Relaxed structures: HfPtPdCu

In HfPtPdCu, every Pd atom was replaced by Zn, Ag or Au. Each began in the structure of HfPtPdCu, and the atoms and the lattice relaxed within its symmetry.

HfPtPdCu (I-4m2), relaxed in PBEsol:
{"group": "I-4m2", "cell": {"a": 3.957, "c": 7.712}, "sites": [["Cu", "2b", 0, 0, 0.5], ["Hf", "2a", 0, 0, 0], ["Pd", "2d", 0, 0.5, 0.75], ["Pt", "2c", 0, 0.5, 0.25]]}

HfPtZnCu (I-4m2), relaxed in r2SCAN:
{"group": "I-4m2", "cell": {"a": 3.999, "c": 7.7}, "sites": [["Cu", "2b", 0, 0, 0.5], ["Hf", "2a", 0, 0, 0], ["Pt", "2c", 0, 0.5, 0.25], ["Zn", "2d", 0, 0.5, 0.75]]}

HfPtAgCu (I-4m2), relaxed in r2SCAN:
{"group": "I-4m2", "cell": {"a": 4.027, "c": 7.896}, "sites": [["Ag", "2d", 0, 0.5, 0.75], ["Cu", "2b", 0, 0, 0.5], ["Hf", "2a", 0, 0, 0], ["Pt", "2c", 0, 0.5, 0.25]]}

HfPtAuCu (I-4m2), relaxed in r2SCAN:
{"group": "I-4m2", "cell": {"a": 4.02, "c": 7.936}, "sites": [["Au", "2d", 0, 0.5, 0.75], ["Cu", "2b", 0, 0, 0.5], ["Hf", "2a", 0, 0, 0], ["Pt", "2c", 0, 0.5, 0.25]]}

HfPtAgCu (I-4m2), held on the lattice of HfPtPdCu, relaxed in PBEsol:
{"group": "I-4m2", "cell": {"a": 3.957, "c": 7.711}, "sites": [["Ag", "2d", 0, 0.5, 0.75], ["Cu", "2b", 0, 0, 0.5], ["Hf", "2a", 0, 0, 0], ["Pt", "2c", 0, 0.5, 0.25]]}

HfPtAgCu (I-4m2), held on the lattice of HfPtPdCu, relaxed in r2SCAN:
{"group": "I-4m2", "cell": {"a": 3.989, "c": 7.721}, "sites": [["Ag", "2d", 0, 0.5, 0.75], ["Cu", "2b", 0, 0, 0.5], ["Hf", "2a", 0, 0, 0], ["Pt", "2c", 0, 0.5, 0.25]]}
